Relaxed structures: ScRu

In ScRu, every Ru atom was replaced by Ag or Pt. Each began in the structure of ScRu, and the atoms and the lattice relaxed within its symmetry.

ScRu (Pm-3m), relaxed in rev-vdW-DF2 (CP2K):
{"group": "Pm-3m", "cell": {"a": 3.193}, "sites": [["Ru", "1a", 0, 0, 0], ["Sc", "1b", 0.5, 0.5, 0.5]]}

ScAg (Pm-3m), relaxed in rev-vdW-DF2 (CP2K):
{"group": "Pm-3m", "cell": {"a": 3.413}, "sites": [["Ag", "1a", 0, 0, 0], ["Sc", "1b", 0.5, 0.5, 0.5]]}

ScPt (Pm-3m), relaxed in rev-vdW-DF2 (CP2K):
{"group": "Pm-3m", "cell": {"a": 3.282}, "sites": [["Pt", "1a", 0, 0, 0], ["Sc", "1b", 0.5, 0.5, 0.5]]}

ScPt (Pm-3m), held on the lattice of ScRu, relaxed in PBEsol (VASP):
{"group": "Pm-3m", "cell": {"a": 3.169}, "sites": [["Pt", "1a", 0, 0, 0], ["Sc", "1b", 0.5, 0.5, 0.5]]}

ScPt (Pm-3m), held on the lattice of ScRu, relaxed in LDA (GPAW):
{"group": "Pm-3m", "cell": {"a": 3.133}, "sites": [["Pt", "1a", 0, 0, 0], ["Sc", "1b", 0.5, 0.5, 0.5]]}

ScPt (Pm-3m), held on the lattice of ScRu, relaxed in r2SCAN (GPAW):
{"group": "Pm-3m", "cell": {"a": 3.199}, "sites": [["Pt", "1a", 0, 0, 0], ["Sc", "1b", 0.5, 0.5, 0.5]]}

ScPt (Pm-3m), held on the lattice of ScRu, relaxed in rev-vdW-DF2 (CP2K):
{"group": "Pm-3m", "cell": {"a": 3.193}, "sites": [["Pt", "1a", 0, 0, 0], ["Sc", "1b", 0.5, 0.5, 0.5]]}
